Relaxed structures from a DFT study of C on Be's site in BeO (P63mc)

They can include metastable forms and reference structures, such as a clean host or a free molecule. Learned potentials proposed many of the starting structures, and made any amorphous part.

A periodic cell (Be51CO52, charge -1, net moment 1 μB), relaxed in DD-RSH-CAM:
104
Lattice="6.7271 6.991 0 -2.6908 9.3213 0 4.0363 2.3303 8.741" pbc="T T T"
Be 0.009 6.188 0.019
Be 2.625 10.861 0.007
Be 1.404 13.196 0.008
Be 4.041 13.229 0.008
Be 1.603 3.945 0.059
Be 5.092 10.931 0.167
O 1.372 3.89 1.663
O 4.048 3.878 1.666
O 0.001 6.201 1.668
O 2.697 6.213 1.657
O 5.381 6.212 1.659
O -1.341 8.541 1.654
O 1.34 8.537 1.659
O 4.028 8.552 1.659
O 0.002 10.869 1.661
O 2.668 10.872 1.666
O 4.035 13.215 1.655
O 5.299 10.926 1.756
O 6.738 8.535 1.935
Be 2.696 3.081 2.199
Be 1.351 5.435 2.197
Be 4.052 5.438 2.181
Be -0.006 7.77 2.182
Be 2.699 7.771 2.181
Be 5.413 7.788 2.185
Be -1.372 10.106 2.199
Be 1.327 10.091 2.191
Be 4.002 10.082 2.238
Be 6.718 10.054 2.224
Be 2.696 12.422 2.192
Be 5.367 12.451 2.235
Be 4.041 14.777 2.171
O 2.686 3.087 3.833
O 1.351 5.437 3.839
O 4.041 5.422 3.842
O 0.013 7.756 3.841
O 2.691 7.757 3.841
O 1.353 10.08 3.843
O 2.704 12.411 3.83
O 4.055 14.755 3.819
O 8.105 7.739 3.884
O 5.354 7.759 3.87
O 4.028 10.079 3.872
O 6.725 10.134 3.884
O 5.383 12.441 3.866
Be 4.037 3.836 4.345
Be 5.417 6.225 4.325
Be 6.735 8.54 4.331
Be 1.342 3.882 4.389
Be 2.687 6.209 4.353
Be 1.352 8.532 4.377
Be 4.037 8.524 4.393
Be 0.003 10.849 4.386
Be 2.691 10.857 4.387
Be 5.379 10.875 4.396
Be 4.039 13.21 4.378
Be 6.731 13.204 4.383
Be 5.401 15.53 4.377
O 5.45 6.221 5.939
O 4.042 3.831 5.96
O 2.71 6.189 6.011
O 1.365 8.519 6.033
O 4.039 8.515 6.048
O 6.741 8.541 6.025
O 2.695 10.843 6.016
O 5.368 10.868 6.038
O 8.062 10.885 6.015
O 4.049 13.209 6.006
O 6.73 13.2 6.024
O 5.41 15.517 6.024
O 6.741 17.83 6.009
Be 4.112 5.389 6.275
Be 5.41 7.757 6.536
Be 4.079 14.745 6.544
Be 2.703 7.733 6.569
Be 8.088 7.757 6.56
Be 1.352 10.09 6.565
Be 4.029 10.08 6.579
Be 6.726 10.092 6.562
Be 9.393 10.059 6.595
Be 2.704 12.402 6.591
Be 5.372 12.419 6.567
Be 8.06 12.413 6.564
Be 6.744 14.747 6.564
C 4.345 5.346 8.037
O 9.198 9.957 8.12
O 2.821 12.369 8.142
O 6.844 5.424 8.207
O 2.69 7.712 8.24
O 8.06 7.716 8.215
O 5.414 7.754 8.209
O 4.029 10.047 8.219
O 6.672 10.086 8.21
O 5.379 12.411 8.211
O 7.954 12.439 8.212
O 6.757 14.754 8.22
O 8.078 17.079 8.206
O 3.449 5.036 8.716
Be 6.752 8.557 8.734
Be 9.406 8.569 8.724
Be 8.064 10.825 8.724
Be 2.683 10.926 8.73
Be 5.357 10.856 8.739
Be 4.015 13.163 8.732

A periodic cell (Be51CO52, charge -2), relaxed in DD-RSH-CAM:
104
Lattice="6.7271 6.991 0 -2.6908 9.3213 0 4.0363 2.3303 8.741" pbc="T T T"
Be 0.018 6.176 0.009
Be 2.639 10.859 0.004
Be 1.424 13.199 0.007
Be 4.052 13.235 0.01
O -0.493 2.863 0.227
Be 5.101 10.917 0.162
O 1.392 3.882 1.633
O 4.051 3.876 1.665
O -0.003 6.189 1.662
O 2.696 6.211 1.653
O 5.373 6.208 1.662
O -1.332 8.529 1.659
O 1.339 8.531 1.659
O 4.029 8.553 1.669
O -0.004 10.861 1.66
O 2.646 10.871 1.665
O 4.024 13.234 1.66
Be 6.681 10 1.803
O 5.204 10.971 1.786
O 6.739 8.467 1.992
Be 2.682 3.08 2.193
Be 1.344 5.407 2.184
Be 4.045 5.432 2.181
Be -0.003 7.753 2.18
Be 2.698 7.765 2.178
Be 5.399 7.768 2.213
Be -1.358 10.086 2.222
Be 1.319 10.09 2.188
Be 2.69 12.424 2.193
Be 5.349 12.456 2.247
Be 4.035 14.782 2.175
Be 3.981 10.091 2.254
O 2.684 3.081 3.829
O 1.341 5.427 3.827
O 4.032 5.416 3.831
O 0.012 7.751 3.84
O 2.682 7.756 3.835
O 1.35 10.079 3.843
O 2.702 12.409 3.83
O 4.047 14.757 3.824
O 5.334 7.746 3.885
O 8.118 7.729 3.897
O 4.012 10.073 3.885
O 6.714 10.121 3.943
O 5.376 12.447 3.876
Be 2.677 6.199 4.346
Be 6.729 8.562 4.295
Be 4.028 3.842 4.351
Be 1.313 3.86 4.376
Be 5.397 6.215 4.355
Be 1.349 8.531 4.374
Be 4.029 8.521 4.4
Be 0.003 10.853 4.392
Be 2.688 10.857 4.394
Be 5.397 10.856 4.386
Be 4.035 13.21 4.383
Be 6.728 13.195 4.378
Be 5.397 15.527 4.383
O 4.037 3.821 5.953
O 2.67 6.205 5.976
O 5.441 6.213 5.952
O 1.36 8.524 6.029
O 4.034 8.515 6.049
O 6.743 8.532 6.033
O 2.693 10.844 6.02
O 8.067 10.885 6.021
O 4.047 13.206 6.007
O 6.725 13.201 6.021
O 5.414 15.518 6.021
O 6.742 17.834 6.017
O 5.362 10.869 6.05
Be 4.046 5.38 6.386
Be 5.413 7.747 6.54
Be 4.072 14.746 6.546
Be 2.679 3.088 6.599
Be 2.699 7.727 6.567
Be 8.085 7.762 6.557
Be 1.352 10.093 6.566
Be 4.032 10.079 6.581
Be 6.731 10.086 6.552
Be 2.693 12.414 6.594
Be 5.371 12.416 6.565
Be 8.064 12.413 6.554
Be 6.744 14.747 6.564
C 4.36 5.432 8.044
O 9.238 9.986 8.131
O 2.837 12.363 8.141
O 2.684 7.728 8.232
O 8.079 7.727 8.214
O 5.432 7.777 8.2
O 4.041 10.047 8.222
O 6.696 10.092 8.212
O 5.394 12.405 8.209
O 7.971 12.437 8.197
O 4.221 14.733 8.191
O 6.779 14.755 8.219
O 8.084 17.089 8.206
Be 5.659 6.233 8.734
Be 6.754 8.557 8.728
Be 9.415 8.586 8.726
Be 8.102 10.849 8.727
Be 2.696 10.926 8.731
Be 5.375 10.853 8.735
Be 4.026 13.17 8.726

A periodic cell (Be51CO52, charge -3, net moment 1 μB), relaxed in DD-RSH-CAM:
104
Lattice="6.7271 6.991 0 -2.6908 9.3213 0 4.0363 2.3303 8.741" pbc="T T T"
Be 0.017 6.178 0.001
Be 1.39 13.184 0.009
Be 4.054 13.218 0.006
Be 5.277 10.83 0.057
O -0.529 2.569 0.287
O 1.375 3.875 1.64
O 4.045 3.869 1.672
O 0.001 6.202 1.669
O 2.704 6.217 1.665
O 5.382 6.205 1.66
O -1.331 8.522 1.662
O 1.342 8.541 1.664
O 4.048 8.556 1.669
Be 6.671 9.972 1.689
O -0.001 10.86 1.662
O 2.67 10.873 1.666
O 4.025 13.229 1.667
O 5.268 10.973 1.756
Be 2.67 3.087 2.19
Be 1.339 5.401 2.182
Be 4.041 5.428 2.183
Be 0.005 7.75 2.186
Be 5.36 7.738 2.215
Be 2.703 7.773 2.176
O 6.756 8.47 2.201
Be -1.299 10.048 2.229
Be 1.339 10.095 2.188
Be 4.026 10.11 2.229
Be 2.693 12.425 2.195
Be 5.366 12.446 2.235
Be 4.037 14.77 2.184
O 2.678 3.076 3.829
O 1.333 5.428 3.821
O 4.029 5.412 3.828
O 0.013 7.748 3.845
O 2.679 7.77 3.827
Be 6.734 8.577 3.84
O 1.366 10.085 3.84
O 2.702 12.413 3.833
O 4.044 14.76 3.832
O 5.296 7.728 3.871
O 8.164 7.702 3.889
O 4.029 10.085 3.875
O 5.373 12.45 3.877
O 6.713 10.137 3.995
Be 2.668 6.206 4.335
Be 4.021 3.846 4.361
Be 1.309 3.858 4.393
Be 5.386 6.218 4.377
Be 1.351 8.534 4.378
Be 4.029 8.531 4.409
Be 0.011 10.851 4.401
Be 2.699 10.862 4.397
Be 5.404 10.858 4.411
Be 4.033 13.211 4.394
Be 6.727 13.193 4.381
Be 5.395 15.523 4.405
O 2.643 6.231 5.931
O 4.024 3.826 5.952
O 5.426 6.229 5.962
O 1.351 8.53 6.025
O 4.035 8.533 6.047
O 2.69 10.849 6.022
O 8.076 10.895 6.023
O 4.036 13.213 6.018
O 6.716 13.205 6.021
O 5.399 15.513 6.033
O 6.745 17.824 6.009
O 5.356 10.881 6.067
O 6.753 8.539 6.161
Be 4.015 5.407 6.44
Be 8.075 12.423 6.542
Be 2.677 3.081 6.588
Be 2.706 7.733 6.573
Be 5.436 7.773 6.564
Be 8.061 7.774 6.573
Be 1.349 10.093 6.564
Be 4.034 10.088 6.587
Be 6.743 10.069 6.565
Be 2.671 12.437 6.619
Be 5.366 12.422 6.575
Be 4.03 14.758 6.568
Be 6.733 14.752 6.565
C 4.23 5.528 8.057
O 9.205 9.918 8.098
O 6.851 5.425 8.204
O 8.085 7.7 8.243
O 2.671 7.779 8.22
O 5.446 7.84 8.231
O 4.05 10.056 8.228
O 6.71 10.133 8.241
O 2.85 12.326 8.157
O 5.405 12.429 8.216
O 8.007 12.451 8.173
O 6.764 14.751 8.218
O 8.084 17.079 8.207
Be 5.538 6.284 8.713
Be 9.407 8.548 8.712
Be 6.766 8.581 8.719
Be 2.706 10.903 8.723
Be 5.387 10.87 8.735
Be 8.159 10.871 8.715
Be 4.007 13.185 8.718
Be 6.714 13.194 8.738

A periodic cell (Be51CO52, charge -4), relaxed in DD-RSH-CAM:
104
Lattice="6.7271 6.991 0 -2.6908 9.3213 0 4.0363 2.3303 8.741" pbc="T T T"
Be 0.011 6.196 0.002
Be 2.726 6.245 0.006
Be 4.046 8.525 0.002
Be -0.021 10.827 0.004
Be 2.676 10.866 0
Be 5.269 10.938 0
Be 1.349 13.184 0.011
Be -0.002 2.977 1.317
O 1.426 3.939 1.648
O 2.671 10.859 1.644
O 4.031 13.219 1.649
O 4.051 3.867 1.663
O 0.002 6.196 1.668
O 2.712 6.232 1.677
O 5.373 6.196 1.678
O -1.347 8.513 1.666
O 1.336 8.533 1.657
O 4.025 8.556 1.669
O -0.005 10.861 1.651
O 5.292 10.929 1.663
O 6.723 8.518 1.837
Be 2.651 3.086 2.183
Be 1.352 5.415 2.203
Be 4.048 5.424 2.205
Be -0.014 7.756 2.183
Be 2.702 7.777 2.193
Be 5.416 7.793 2.178
Be -1.392 10.11 2.181
Be 1.326 10.094 2.188
Be 4.051 10.099 2.206
Be 2.709 12.405 2.169
Be 5.376 12.408 2.205
Be 4.029 14.763 2.184
O 2.634 3.053 3.773
O 1.345 5.445 3.848
O -0.007 7.749 3.837
O 8.067 7.722 3.849
O 2.694 7.767 3.837
O 1.346 10.066 3.811
O 4.06 10.071 3.84
O 2.747 12.374 3.761
O 4.024 14.743 3.836
O 4.031 5.395 3.862
O 5.36 7.747 3.862
O 5.378 12.432 3.859
O 6.734 10.115 4.071
Be 4.025 3.711 4.311
Be 6.74 8.578 4.342
Be 1.341 3.851 4.403
Be 2.691 6.202 4.372
Be 5.375 6.21 4.375
Be 1.337 8.535 4.378
Be 4.056 8.536 4.388
Be -0.013 10.832 4.425
Be 2.693 10.827 4.428
Be 5.413 10.847 4.401
Be 4.005 13.184 4.389
Be 6.718 13.188 4.38
Be 5.368 15.528 4.38
O 4.036 3.263 5.717
O 2.654 6.299 5.989
O 5.433 6.288 5.998
O 1.317 8.473 6.011
O 4.078 8.496 6.041
O 2.721 10.597 5.972
O 3.987 13.238 6.023
O 6.691 13.198 6.022
O 5.354 15.477 6.021
O 6.689 17.612 5.974
O 6.761 8.55 6.06
O 5.362 10.885 6.071
O 8.133 10.952 6.06
Be 1.331 10.086 6.518
Be 6.783 10.12 6.55
Be 8.088 7.735 6.564
Be 2.665 7.815 6.569
Be 5.445 7.812 6.583
Be 4.025 10.066 6.575
Be 5.314 12.421 6.577
Be 8.064 12.459 6.561
Be 6.706 14.743 6.551
Be 4.03 14.755 6.558
Be 4.04 5.898 6.698
Be 2.895 3.478 6.781
Be 2.469 12.786 6.779
O 4.035 4.562 7.343
O 6.785 5.416 8.197
O 8.051 7.704 8.232
O 5.452 7.849 8.228
O 2.631 7.868 8.212
O 4.059 10.041 8.233
O 9.186 9.956 8.195
O 6.697 10.12 8.223
O 2.912 12.27 8.178
O 5.413 12.427 8.216
O 8.014 12.45 8.195
O 6.725 14.758 8.211
O 8.052 17.1 8.207
C 4.034 5.575 8.356
Be 5.495 6.264 8.74
Be 9.396 8.559 8.719
Be 2.698 10.876 8.714
Be 5.368 10.865 8.729
Be 8.053 15.588 8.74

A periodic cell (Be51CO52, charge +1, net moment 1 μB), relaxed in HSE06:
104
Lattice="6.7271 6.991 0 -2.6908 9.3213 0 4.0363 2.3303 8.741" pbc="T T T"
Be 5.39 6.112 0.043
Be 2.708 6.241 0.006
Be -1.354 8.435 0.039
Be 1.35 8.552 0.005
Be 4.018 8.611 0.038
Be 0.022 10.928 0.035
Be 4.022 13.183 0.006
C 0.001 1.285 0.101
O 6.729 8.411 1.495
O 1.346 3.88 1.635
O 4.025 3.872 1.649
O 0.004 6.204 1.645
O 2.689 10.866 1.649
O 5.384 10.869 1.639
O 2.696 6.217 1.653
O 5.376 6.175 1.664
O -1.338 8.5 1.663
O 1.349 8.54 1.65
O 4.047 8.543 1.652
O -0.007 10.865 1.653
O 4.028 13.189 1.659
Be 2.684 3.11 2.187
Be 1.348 5.439 2.178
Be 4.018 5.416 2.195
Be 0.019 7.738 2.197
Be 5.316 7.7 2.199
Be 2.684 7.764 2.193
Be -1.278 10.022 2.2
Be 1.359 10.089 2.192
Be 4.04 10.107 2.193
Be 6.729 10.177 2.151
Be 2.684 12.419 2.19
Be 5.381 12.427 2.184
Be 4.036 14.72 2.215
O 2.689 3.106 3.837
O 1.34 5.429 3.827
O 4.037 5.442 3.832
O 0.002 7.76 3.839
O 2.691 7.778 3.828
O 5.395 7.774 3.806
O 8.071 7.76 3.815
O 1.342 10.101 3.837
O 4.036 10.103 3.839
O 6.733 10.08 3.788
O 2.686 12.429 3.844
O 5.379 12.422 3.837
O 4.043 14.747 3.845
Be 1.347 3.886 4.355
Be 4.035 3.9 4.359
Be 2.682 6.224 4.362
Be 5.39 6.215 4.366
Be 1.344 8.543 4.374
Be 4.034 8.549 4.369
Be 6.732 8.546 4.364
Be 0.004 10.877 4.366
Be 2.688 10.875 4.369
Be 5.385 10.871 4.364
Be 4.036 13.197 4.372
Be 6.726 13.197 4.373
Be 5.385 15.521 4.377
O 4.037 3.917 6.021
O 2.667 6.241 5.99
O 5.403 6.244 5.989
O 1.338 8.557 6.018
O 4.039 8.559 6.014
O 6.74 8.562 6.006
O 9.425 8.565 6.03
O 2.685 10.893 6.039
O 5.393 10.877 6.019
O 8.094 10.877 6.029
O 4.014 13.2 6.044
O 6.716 13.206 6.026
O 5.381 15.543 6.021
Be 2.725 3.131 6.477
Be 8.073 7.774 6.547
Be 2.655 12.447 6.483
Be 8.077 12.447 6.547
Be 4.026 14.774 6.549
Be 4.035 5.523 6.559
Be 2.687 7.783 6.553
Be 5.39 7.789 6.55
Be 1.345 10.092 6.556
Be 4.043 10.105 6.55
Be 6.742 10.107 6.552
Be 5.376 12.431 6.555
Be 6.723 14.761 6.552
O 4.038 5.715 8.106
O 6.711 5.442 8.205
O 2.666 7.823 8.203
O 5.423 7.839 8.198
O 8.085 7.781 8.204
O 4.038 10.12 8.208
O 6.777 10.127 8.209
O 5.345 12.435 8.214
O 8.079 12.437 8.203
O 6.711 14.755 8.207
O 8.064 17.062 8.219
O 9.586 10.08 8.307
O 2.523 12.404 8.31
Be 5.361 6.269 8.702
Be 4.044 8.546 8.728
Be 6.723 13.213 8.738
Be 9.44 13.255 8.705
Be 5.371 15.533 8.738

A periodic cell (Be51CO52, charge -3, atomic moments summing to 0.6 μB), relaxed in r2SCAN:
104
Lattice="6.7271 6.991 0 -2.6908 9.3213 0 4.0363 2.3303 8.741" pbc="T T T"
Be 5.289 10.831 0.049
Be 1.39 13.188 0.01
Be 4.057 13.213 0.011
O -0.533 2.542 0.299
O 1.372 3.874 1.644
O 4.044 3.867 1.671
O 0.003 6.201 1.666
O 2.703 6.218 1.663
O 5.38 6.203 1.657
O -1.33 8.517 1.663
O 1.343 8.54 1.663
O 4.051 8.557 1.664
Be 6.675 9.971 1.712
O 0.001 10.859 1.664
O 2.674 10.871 1.665
O 4.025 13.229 1.669
O 5.275 10.974 1.757
Be 2.669 3.086 2.189
Be 1.339 5.4 2.18
Be 4.04 5.425 2.181
Be 0.008 7.747 2.187
Be 5.36 7.737 2.204
Be 2.706 7.776 2.172
O 6.761 8.457 2.199
Be -1.294 10.042 2.224
Be 1.342 10.094 2.187
Be 4.032 10.108 2.228
Be 2.695 12.423 2.193
Be 5.369 12.45 2.236
Be 4.036 14.771 2.186
O 2.678 3.076 3.827
O 1.336 5.429 3.818
O 4.029 5.412 3.825
O 0.015 7.744 3.845
O 2.68 7.771 3.824
O 1.367 10.087 3.839
O 2.702 12.412 3.831
O 4.044 14.757 3.833
O 5.294 7.727 3.875
O 8.167 7.698 3.897
Be 6.736 8.572 3.862
O 4.027 10.086 3.874
O 5.372 12.452 3.877
O 6.713 10.142 3.973
Be 2.671 6.208 4.333
Be 4.022 3.847 4.357
Be 1.313 3.859 4.384
Be 5.386 6.216 4.376
Be 1.351 8.536 4.378
Be 4.028 8.533 4.409
Be 0.012 10.853 4.403
Be 2.699 10.865 4.401
Be 5.401 10.86 4.403
Be 4.029 13.209 4.398
Be 6.728 13.19 4.384
Be 5.395 15.519 4.408
O 4.023 3.828 5.949
O 2.644 6.234 5.931
O 5.425 6.227 5.962
O 1.351 8.532 6.026
O 4.033 8.534 6.047
O 2.688 10.855 6.027
O 8.079 10.895 6.018
O 4.027 13.212 6.024
O 6.714 13.206 6.023
O 5.397 15.509 6.035
O 6.747 17.825 6.01
O 6.754 8.541 6.128
O 5.357 10.881 6.063
Be 4.011 5.407 6.446
Be 8.077 12.424 6.543
Be 2.685 3.086 6.589
Be 2.706 7.731 6.575
Be 5.435 7.773 6.553
Be 8.062 7.774 6.563
Be 1.349 10.093 6.57
Be 4.032 10.091 6.587
Be 6.745 10.071 6.554
Be 2.656 12.445 6.631
Be 5.363 12.424 6.575
Be 4.025 14.757 6.575
Be 6.733 14.752 6.57
C 4.228 5.526 8.051
O 9.219 9.92 8.1
O 6.847 5.426 8.209
O 8.084 7.705 8.237
O 2.68 7.775 8.221
O 5.447 7.838 8.224
O 4.048 10.062 8.227
O 6.716 10.135 8.235
O 2.817 12.342 8.176
O 5.393 12.43 8.217
O 8.007 12.454 8.171
O 6.765 14.752 8.222
O 8.086 17.073 8.213
Be 5.525 6.277 8.712
Be 4.058 8.508 8.74
Be 9.417 8.549 8.715
Be 6.77 8.583 8.719
Be 2.696 10.907 8.731
Be 5.387 10.872 8.734
Be 8.171 10.879 8.715
Be 3.99 13.192 8.726
Be 6.711 13.193 8.739

A periodic cell (Be51CO52, charge -1, atomic moments summing to 0.8 μB), relaxed in r2SCAN:
104
Lattice="6.7271 6.991 0 -2.6908 9.3213 0 4.0363 2.3303 8.741" pbc="T T T"
Be 1.321 8.548 0.014
Be 2.709 10.856 0.01
Be 3.999 13.156 0.014
Be 1.367 13.27 0.005
Be -1.426 8.302 0.057
Be 0.179 11.09 0.155
O 1.349 3.887 1.657
O 4.045 3.905 1.664
O -0.007 6.213 1.653
O 2.687 6.225 1.653
O 5.38 6.218 1.658
O -1.354 8.524 1.665
O 1.332 8.545 1.658
O 4.035 8.541 1.655
O 0.08 10.913 1.746
O 2.703 10.871 1.662
O 5.381 10.88 1.657
O 4.025 13.196 1.671
O 6.71 8.549 1.925
Be 2.686 3.141 2.224
Be 1.342 5.432 2.18
Be 4.04 5.463 2.184
Be -0.006 7.762 2.2
Be 2.696 7.774 2.179
Be 5.405 7.786 2.196
Be -1.38 10.129 2.212
Be 1.367 10.089 2.219
Be 4.063 10.084 2.175
Be 6.722 10.068 2.19
Be 2.683 12.429 2.195
Be 5.378 12.415 2.186
Be 4.013 14.764 2.201
O 1.333 5.446 3.833
O 4.022 5.449 3.828
O -0.008 7.753 3.845
O 2.676 7.773 3.833
O 1.348 10.078 3.843
O 4.045 10.083 3.825
O 2.678 12.422 3.847
O 5.366 12.431 3.843
O 4.028 14.761 3.843
O 2.671 3.12 3.851
O 8.095 7.748 3.88
O 5.348 7.753 3.889
O 6.715 10.142 3.889
Be 3.997 3.91 4.35
Be 6.719 8.553 4.337
Be 2.693 10.831 4.328
Be 1.324 3.896 4.394
Be 2.675 6.222 4.367
Be 5.367 6.222 4.387
Be 1.336 8.53 4.376
Be 4.028 8.53 4.382
Be -0.003 10.873 4.38
Be 5.374 10.876 4.384
Be 4.032 13.216 4.358
Be 6.715 13.196 4.378
Be 5.381 15.538 4.386
O 2.674 10.81 5.94
O 3.991 3.917 5.965
O 2.653 6.23 5.995
O 5.392 6.22 6.015
O 1.322 8.522 6.017
O 4.02 8.536 6.034
O 9.422 8.537 6.011
O 6.722 8.559 6.023
O 5.348 10.882 6.044
O 8.049 10.89 6.027
O 4.003 13.201 6.019
O 6.694 13.199 6.032
O 5.38 15.53 6.027
Be 2.611 12.387 6.294
Be 1.316 10.067 6.543
Be 2.674 3.115 6.593
Be 4.016 5.475 6.593
Be 2.673 7.757 6.573
Be 5.384 7.771 6.561
Be 8.065 7.784 6.554
Be 4.014 10.083 6.55
Be 6.717 10.107 6.569
Be 5.344 12.431 6.569
Be 8.064 12.429 6.562
Be 6.709 14.747 6.566
Be 4.027 14.777 6.564
C 2.418 12.202 8.039
O 4.019 5.687 8.122
O 6.793 5.535 8.207
O 2.651 7.801 8.218
O 5.399 7.822 8.209
O 8.063 7.783 8.205
O 9.333 10.03 8.152
O 4.009 10.082 8.211
O 6.697 10.129 8.215
O 8.064 12.433 8.205
O 5.331 12.455 8.236
O 6.708 14.732 8.221
O 8 16.989 8.202
O 5.301 3.838 8.724
Be 5.341 6.239 8.726
Be 4.033 8.515 8.735
Be 6.726 8.575 8.736
Be 9.402 8.585 8.733
Be 8.132 10.865 8.733
Be 9.444 13.197 8.731
